Relaxed structures: Mg2SiO4

In Mg2SiO4, every Si atom was replaced by Ti, Ge or Sn. Each began in the structure of Mg2SiO4, and the atoms and the lattice relaxed within its symmetry.

Mg2TiO4 (Imma), relaxed in r2SCAN+D3(BJ):
{"group": "Imma", "cell": {"a": 5.856, "b": 12.01, "c": 8.412}, "sites": [["Mg", "4a", 0, 0, 0], ["Mg", "4e", 0, 0.25, 0.9839], ["Mg", "8g", 0.25, 0.1323, 0.25], ["O", "4e", 0, 0.25, 0.225], ["O", "4e", 0, 0.25, 0.7388], ["O", "8h", 0, 0.0058, 0.2481], ["O", "16j", 0.2459, 0.1224, 0.9978], ["Ti", "8h", 0, 0.1163, 0.6239]]}

Mg2GeO4 (Imma), relaxed in r2SCAN+D3(BJ):
{"group": "Imma", "cell": {"a": 5.799, "b": 11.725, "c": 8.345}, "sites": [["Ge", "8h", 0, 0.117, 0.6189], ["Mg", "4a", 0, 0, 0], ["Mg", "4e", 0, 0.25, 0.9781], ["Mg", "8g", 0.25, 0.1305, 0.25], ["O", "4e", 0, 0.25, 0.222], ["O", "4e", 0, 0.25, 0.7305], ["O", "8h", 0, 0.0001, 0.2498], ["O", "16j", 0.2488, 0.1231, 0.9974]]}

Mg2SnO4 (Imma), relaxed in HSE06:
{"group": "Imma", "cell": {"a": 6.036, "b": 12.31, "c": 8.592}, "sites": [["Mg", "4b", 0, 0, 0.5], ["Mg", "4e", 0, 0.25, 0.5092], ["Mg", "8g", 0.25, 0.1344, 0.25], ["O", "4e", 0, 0.25, 0.2709], ["O", "4e", 0, 0.25, 0.7533], ["O", "8h", 0, 0.0127, 0.2569], ["O", "16j", 0.2329, 0.1233, 0.4968], ["Sn", "8h", 0, 0.1139, 0.8781]]}

Mg2SnO4 (Imma), relaxed in PBEsol:
{"group": "Imma", "cell": {"a": 6.044, "b": 12.332, "c": 8.615}, "sites": [["Mg", "4a", 0, 0, 0], ["Mg", "4e", 0, 0.25, 0.9899], ["Mg", "8g", 0.25, 0.1344, 0.25], ["O", "4e", 0, 0.25, 0.2288], ["O", "4e", 0, 0.25, 0.7482], ["O", "8h", 0, 0.0137, 0.2423], ["O", "16j", 0.2317, 0.1234, 0.0042], ["Sn", "8h", 0, 0.1135, 0.6218]]}

Mg2SnO4 (Imma), relaxed in r2SCAN:
{"group": "Imma", "cell": {"a": 6.04, "b": 12.32, "c": 8.591}, "sites": [["Mg", "4a", 0, 0, 0], ["Mg", "4e", 0, 0.25, 0.9906], ["Mg", "8g", 0.25, 0.1344, 0.25], ["O", "4e", 0, 0.25, 0.2296], ["O", "4e", 0, 0.25, 0.748], ["O", "8h", 0, 0.0134, 0.2427], ["O", "16j", 0.2321, 0.1234, 0.0037], ["Sn", "8h", 0, 0.1137, 0.622]]}

Mg2SnO4 (Imma), relaxed in r2SCAN+D3(BJ):
{"group": "Imma", "cell": {"a": 6.02, "b": 12.281, "c": 8.549}, "sites": [["Mg", "4a", 0, 0, 0], ["Mg", "4e", 0, 0.25, 0.991], ["Mg", "8g", 0.25, 0.1345, 0.25], ["O", "4e", 0, 0.25, 0.2306], ["O", "4e", 0, 0.25, 0.7487], ["O", "8h", 0, 0.0137, 0.2427], ["O", "16j", 0.2316, 0.1235, 0.0037], ["Sn", "8h", 0, 0.1137, 0.6221]]}

Mg2GeO4 (Imma), held on the lattice of Mg2SiO4, relaxed in HSE06:
{"group": "Imma", "cell": {"a": 5.698, "b": 11.433, "c": 8.258}, "sites": [["Ge", "8h", 0, 0.1168, 0.6193], ["Mg", "4a", 0, 0, 0], ["Mg", "4e", 0, 0.25, 0.9799], ["Mg", "8g", 0.25, 0.1303, 0.25], ["O", "4e", 0, 0.25, 0.2238], ["O", "4e", 0, 0.25, 0.7336], ["O", "8h", 0, 0.0007, 0.2478], ["O", "16j", 0.2489, 0.1233, 0.9985]]}

Mg2GeO4 (Imma), held on the lattice of Mg2SiO4, relaxed in PBEsol:
{"group": "Imma", "cell": {"a": 5.713, "b": 11.462, "c": 8.27}, "sites": [["Ge", "8h", 0, 0.1165, 0.6191], ["Mg", "4a", 0, 0, 0], ["Mg", "4e", 0, 0.25, 0.9794], ["Mg", "8g", 0.25, 0.1303, 0.25], ["O", "4e", 0, 0.25, 0.2237], ["O", "4e", 0, 0.25, 0.7347], ["O", "8h", 0, 0.0013, 0.2472], ["O", "16j", 0.2481, 0.1234, 0.9993]]}

Mg2GeO4 (Imma), held on the lattice of Mg2SiO4, relaxed in r2SCAN:
{"group": "Imma", "cell": {"a": 5.7, "b": 11.439, "c": 8.249}, "sites": [["Ge", "8h", 0, 0.1168, 0.6193], ["Mg", "4a", 0, 0, 0], ["Mg", "4e", 0, 0.25, 0.9799], ["Mg", "8g", 0.25, 0.1303, 0.25], ["O", "4e", 0, 0.25, 0.2243], ["O", "4e", 0, 0.25, 0.7344], ["O", "8h", 0, 0.001, 0.2476], ["O", "16j", 0.2485, 0.1234, 0.9987]]}

Mg2GeO4 (Imma), held on the lattice of Mg2SiO4, relaxed in r2SCAN+D3(BJ):
{"group": "Imma", "cell": {"a": 5.681, "b": 11.401, "c": 8.21}, "sites": [["Ge", "8h", 0, 0.1168, 0.6195], ["Mg", "4a", 0, 0, 0], ["Mg", "4e", 0, 0.25, 0.9804], ["Mg", "8g", 0.25, 0.1303, 0.25], ["O", "4e", 0, 0.25, 0.2251], ["O", "4e", 0, 0.25, 0.7351], ["O", "8h", 0, 0.0012, 0.2474], ["O", "16j", 0.2482, 0.1234, 0.9988]]}
